Relaxed structures: PtNi2Al3

In PtNi2Al3, every Al atom was replaced by Si, Co, Ga or Ge. Each began in the structure of PtNi2Al3, and the atoms and the lattice relaxed within its symmetry.

PtNi2Al3 (P4/mmm), relaxed in PBEsol (our DFT code):
{"group": "P4/mmm", "cell": {"a": 2.919, "c": 8.875}, "sites": [["Al", "1d", 0.5, 0.5, 0.5], ["Al", "2h", 0.5, 0.5, 0.1852], ["Ni", "2g", 0, 0, 0.341], ["Pt", "1a", 0, 0, 0]]}

PtNi2Al3 (P4/mmm), relaxed in LDA (VASP):
{"group": "P4/mmm", "cell": {"a": 2.894, "c": 8.832}, "sites": [["Al", "1d", 0.5, 0.5, 0.5], ["Al", "2h", 0.5, 0.5, 0.1865], ["Ni", "2g", 0, 0, 0.3417], ["Pt", "1a", 0, 0, 0]]}

PtNi2Al3 (P4/mmm), relaxed in BEEF-vdW (VASP):
{"group": "P4/mmm", "cell": {"a": 2.975, "c": 8.879}, "sites": [["Al", "1d", 0.5, 0.5, 0.5], ["Al", "2h", 0.5, 0.5, 0.1844], ["Ni", "2g", 0, 0, 0.3401], ["Pt", "1a", 0, 0, 0]]}

PtNi2Al3 (P4/mmm), relaxed in r2SCAN+rVV10 (our DFT code):
{"group": "P4/mmm", "cell": {"a": 2.924, "c": 8.816}, "sites": [["Al", "1d", 0.5, 0.5, 0.5], ["Al", "2h", 0.5, 0.5, 0.1851], ["Ni", "2g", 0, 0, 0.3404], ["Pt", "1a", 0, 0, 0]]}

PtNi2Al3 (P4/mmm), relaxed in HSEsol (our DFT code):
{"group": "P4/mmm", "cell": {"a": 2.861, "c": 9.072}, "sites": [["Al", "1d", 0.5, 0.5, 0.5], ["Al", "2h", 0.5, 0.5, 0.1877], ["Ni", "2g", 0, 0, 0.3418], ["Pt", "1a", 0, 0, 0]]}

PtNi2Al3 (P4/mmm), relaxed in HSE06 (our DFT code):
{"group": "P4/mmm", "cell": {"a": 2.883, "c": 9.122}, "sites": [["Al", "1d", 0.5, 0.5, 0.5], ["Al", "2h", 0.5, 0.5, 0.1871], ["Ni", "2g", 0, 0, 0.3416], ["Pt", "1a", 0, 0, 0]]}

PtNi2Si3 (P4/mmm), unstable to distortion according to a learned potential, relaxed in PBEsol (our DFT code):
{"group": "P4/mmm", "cell": {"a": 2.842, "c": 8.957}, "sites": [["Ni", "2g", 0, 0, 0.351], ["Pt", "1a", 0, 0, 0], ["Si", "1d", 0.5, 0.5, 0.5], ["Si", "2h", 0.5, 0.5, 0.191]]}

PtNi2Si3 (P4/mmm), unstable to distortion according to a learned potential, relaxed in BEEF-vdW (VASP):
{"group": "P4/mmm", "cell": {"a": 2.89, "c": 9.0}, "sites": [["Ni", "2g", 0, 0, 0.3495], ["Pt", "1a", 0, 0, 0], ["Si", "1d", 0.5, 0.5, 0.5], ["Si", "2h", 0.5, 0.5, 0.1908]]}

PtNi2Si3 (P4/mmm), unstable to distortion according to a learned potential, relaxed in r2SCAN+rVV10 (our DFT code):
{"group": "P4/mmm", "cell": {"a": 2.828, "c": 8.985}, "sites": [["Ni", "2g", 0, 0, 0.3515], ["Pt", "1a", 0, 0, 0], ["Si", "1d", 0.5, 0.5, 0.5], ["Si", "2h", 0.5, 0.5, 0.1926]]}

PtNi2Si3 (P4/mmm), unstable to distortion according to a learned potential, relaxed in HSE06 (our DFT code):
{"group": "P4/mmm", "cell": {"a": 2.875, "c": 8.736}, "sites": [["Ni", "2g", 0, 0, 0.3496], ["Pt", "1a", 0, 0, 0], ["Si", "1d", 0.5, 0.5, 0.5], ["Si", "2h", 0.5, 0.5, 0.1906]]}

PtNi2Co3 (P4/mmm), spin-polarized, relaxed in PBEsol (our DFT code):
{"group": "P4/mmm", "cell": {"a": 2.545, "c": 10.527}, "sites": [["Co", "1d", 0.5, 0.5, 0.5], ["Co", "2h", 0.5, 0.5, 0.1813], ["Ni", "2g", 0, 0, 0.341], ["Pt", "1a", 0, 0, 0]]}

PtNi2Co3 (P4/mmm), spin-polarized, relaxed in BEEF-vdW (VASP):
{"group": "P4/mmm", "cell": {"a": 2.588, "c": 10.785}, "sites": [["Co", "1d", 0.5, 0.5, 0.5], ["Co", "2h", 0.5, 0.5, 0.1807], ["Ni", "2g", 0, 0, 0.3408], ["Pt", "1a", 0, 0, 0]]}

PtNi2Co3 (P4/mmm), spin-polarized, relaxed in r2SCAN+rVV10 (our DFT code):
{"group": "P4/mmm", "cell": {"a": 2.538, "c": 10.754}, "sites": [["Co", "1d", 0.5, 0.5, 0.5], ["Co", "2h", 0.5, 0.5, 0.1808], ["Ni", "2g", 0, 0, 0.3411], ["Pt", "1a", 0, 0, 0]]}

PtNi2Ga3 (P4/mmm), unstable to distortion according to a learned potential, relaxed in PBEsol (our DFT code):
{"group": "P4/mmm", "cell": {"a": 2.917, "c": 9.041}, "sites": [["Ga", "1d", 0.5, 0.5, 0.5], ["Ga", "2h", 0.5, 0.5, 0.1881], ["Ni", "2g", 0, 0, 0.3445], ["Pt", "1a", 0, 0, 0]]}

PtNi2Ga3 (P4/mmm), unstable to distortion according to a learned potential, relaxed in BEEF-vdW (VASP):
{"group": "P4/mmm", "cell": {"a": 2.986, "c": 9.158}, "sites": [["Ga", "1d", 0.5, 0.5, 0.5], ["Ga", "2h", 0.5, 0.5, 0.1875], ["Ni", "2g", 0, 0, 0.3445], ["Pt", "1a", 0, 0, 0]]}

PtNi2Ga3 (P4/mmm), unstable to distortion according to a learned potential, relaxed in r2SCAN+rVV10 (our DFT code):
{"group": "P4/mmm", "cell": {"a": 2.914, "c": 9.01}, "sites": [["Ga", "1d", 0.5, 0.5, 0.5], ["Ga", "2h", 0.5, 0.5, 0.1886], ["Ni", "2g", 0, 0, 0.3438], ["Pt", "1a", 0, 0, 0]]}

PtNi2Ga3 (P4/mmm), unstable to distortion according to a learned potential, relaxed in HSE06 (our DFT code):
{"group": "P4/mmm", "cell": {"a": 2.917, "c": 9.117}, "sites": [["Ga", "1d", 0.5, 0.5, 0.5], ["Ga", "2h", 0.5, 0.5, 0.1879], ["Ni", "2g", 0, 0, 0.3425], ["Pt", "1a", 0, 0, 0]]}

PtNi2Ge3 (P4/mmm), unstable to distortion according to a learned potential, relaxed in PBEsol (our DFT code):
{"group": "P4/mmm", "cell": {"a": 2.985, "c": 9.142}, "sites": [["Ge", "1d", 0.5, 0.5, 0.5], ["Ge", "2h", 0.5, 0.5, 0.1847], ["Ni", "2g", 0, 0, 0.3491], ["Pt", "1a", 0, 0, 0]]}

PtNi2Ge3 (P4/mmm), unstable to distortion according to a learned potential, relaxed in LDA (VASP):
{"group": "P4/mmm", "cell": {"a": 2.967, "c": 9.107}, "sites": [["Ge", "1d", 0.5, 0.5, 0.5], ["Ge", "2h", 0.5, 0.5, 0.1856], ["Ni", "2g", 0, 0, 0.3499], ["Pt", "1a", 0, 0, 0]]}

PtNi2Ge3 (P4/mmm), unstable to distortion according to a learned potential, relaxed in BEEF-vdW (VASP):
{"group": "P4/mmm", "cell": {"a": 3.051, "c": 9.31}, "sites": [["Ge", "1d", 0.5, 0.5, 0.5], ["Ge", "2h", 0.5, 0.5, 0.1847], ["Ni", "2g", 0, 0, 0.3478], ["Pt", "1a", 0, 0, 0]]}

PtNi2Ge3 (P4/mmm), unstable to distortion according to a learned potential, relaxed in r2SCAN+rVV10 (our DFT code):
{"group": "P4/mmm", "cell": {"a": 2.977, "c": 9.173}, "sites": [["Ge", "1d", 0.5, 0.5, 0.5], ["Ge", "2h", 0.5, 0.5, 0.1857], ["Ni", "2g", 0, 0, 0.3495], ["Pt", "1a", 0, 0, 0]]}

PtNi2Ge3 (P4/mmm), unstable to distortion according to a learned potential, relaxed in HSEsol (our DFT code):
{"group": "P4/mmm", "cell": {"a": 2.968, "c": 9.008}, "sites": [["Ge", "1d", 0.5, 0.5, 0.5], ["Ge", "2h", 0.5, 0.5, 0.1849], ["Ni", "2g", 0, 0, 0.3506], ["Pt", "1a", 0, 0, 0]]}

PtNi2Ge3 (P4/mmm), unstable to distortion according to a learned potential, relaxed in HSE06 (our DFT code):
{"group": "P4/mmm", "cell": {"a": 3.001, "c": 9.073}, "sites": [["Ge", "1d", 0.5, 0.5, 0.5], ["Ge", "2h", 0.5, 0.5, 0.184], ["Ni", "2g", 0, 0, 0.3506], ["Pt", "1a", 0, 0, 0]]}

PtNi2Co3 (P4/mmm), held on the lattice of PtNi2Al3, spin-polarized, relaxed in r2SCAN (our DFT code):
{"group": "P4/mmm", "cell": {"a": 2.935, "c": 8.811}, "sites": [["Co", "1d", 0.5, 0.5, 0.5], ["Co", "2h", 0.5, 0.5, 0.1928], ["Ni", "2g", 0, 0, 0.348], ["Pt", "1a", 0, 0, 0]]}

PtNi2Co3 (P4/mmm), held on the lattice of PtNi2Al3, spin-polarized, relaxed in PBEsol (our DFT code):
{"group": "P4/mmm", "cell": {"a": 2.919, "c": 8.876}, "sites": [["Co", "1d", 0.5, 0.5, 0.5], ["Co", "2h", 0.5, 0.5, 0.1967], ["Ni", "2g", 0, 0, 0.3521], ["Pt", "1a", 0, 0, 0]]}

PtNi2Co3 (P4/mmm), held on the lattice of PtNi2Al3, spin-polarized, relaxed in BEEF-vdW (VASP):
{"group": "P4/mmm", "cell": {"a": 2.974, "c": 8.88}, "sites": [["Co", "1d", 0.5, 0.5, 0.5], ["Co", "2h", 0.5, 0.5, 0.1964], ["Ni", "2g", 0, 0, 0.3504], ["Pt", "1a", 0, 0, 0]]}

PtNi2Co3 (P4/mmm), held on the lattice of PtNi2Al3, spin-polarized, relaxed in r2SCAN+rVV10 (our DFT code):
{"group": "P4/mmm", "cell": {"a": 2.924, "c": 8.814}, "sites": [["Co", "1d", 0.5, 0.5, 0.5], ["Co", "2h", 0.5, 0.5, 0.193], ["Ni", "2g", 0, 0, 0.3479], ["Pt", "1a", 0, 0, 0]]}

PtNi2Co3 (P4/mmm), held on the lattice of PtNi2Al3, spin-polarized, relaxed in HSE06 (our DFT code):
{"group": "P4/mmm", "cell": {"a": 2.883, "c": 9.121}, "sites": [["Co", "1d", 0.5, 0.5, 0.5], ["Co", "2h", 0.5, 0.5, 0.1843], ["Ni", "2g", 0, 0, 0.3446], ["Pt", "1a", 0, 0, 0]]}
